Orthorhombic Be2Hg2STe3 from first principles

The starting structure is that of HgTe (F-43m), with 1/4 of the Te replaced by S and 1/2 of the Hg replaced by Be in one ordered arrangement.

How was it computed?
Structure relaxed by HSE06 in our DFT code. Also run on that structure: G0W0@PBE (ABINIT). Relaxed separately: r2SCAN (our DFT code).

Computing times, on virtual CPUs of a shared AMD EPYC server
Method | k-points | One run
HSE06 (our DFT code) | 6×6×2 | 2 min on 2 CPUs
r2SCAN (our DFT code) | 6×6×2 | 76 s on 1 CPU
GLLB-SC (GPAW) | 6×6×2 | not given
r2SCAN0 (VASP) | 3×3×1 | not given
G0W0@PBE (ABINIT) | 3×3×1 | not given
evGW0@r2SCAN (VASP) | 4×4×1 | not given
One run is the wall time to compute the 8-atom cell from scratch, at fixed geometry with those k-points, plus any analysis of its bands, orbitals and charges, which differs between methods.

The G0W0@PBE gap is rough, as its k-mesh is coarse. Spin-orbit coupling is left out of the properties listed below, though the crystal holds Hg and Te. The formation energy's elemental references include the S8 molecule.

Where are the atoms?
The crystal is orthorhombic (Pmm2). Its primitive cell in POSCAR format:
Be2Hg2STe3
1.0
0 4.1671 0
4.1016 0 0
0 0 -12.1667
Be S Te Hg
2 1 3 2
Direct
0 0 0.5272
0.5 0.5 0.7508
0.5 0 0.8314
0.5 0 0.4187
0 0.5 0.6402
0 0.5 0.1116
0 0 0.957
0.5 0.5 0.2631

What does the calculation predict?
Band gap (eV): HSE06 gives 0.97, G0W0@PBE gives 0.65, r2SCAN gives 0.54
Formation energy (eV/atom): HSE06 gives −0.352, r2SCAN gives −0.319
Volume per atom (Å³): HSE06 gives 25.99, r2SCAN gives 26.21
Harmonic-mean electron mass (m_e): r2SCAN gives 0.097

In HSE06 the gap is direct. The self-consistent evGW0@r2SCAN in the program VASP gives a band gap of 1.14 eV. r2SCAN0 typically makes a semiconductor's gap 0.7 eV too wide. The hybrid r2SCAN0 in the program VASP disagrees on the band gap, giving 1.90 eV. vdW-DF2 typically makes a semiconductor's gap 1.0 eV too narrow. VdW-DF2 in the program VASP disagrees on the band gap, giving 0.00 eV.

What is known of its stability?
At 0 K, HSE06 finds no imaginary vibration at the zone centre, though PBEsol in our DFT code finds a vibration that is very soft or unstable.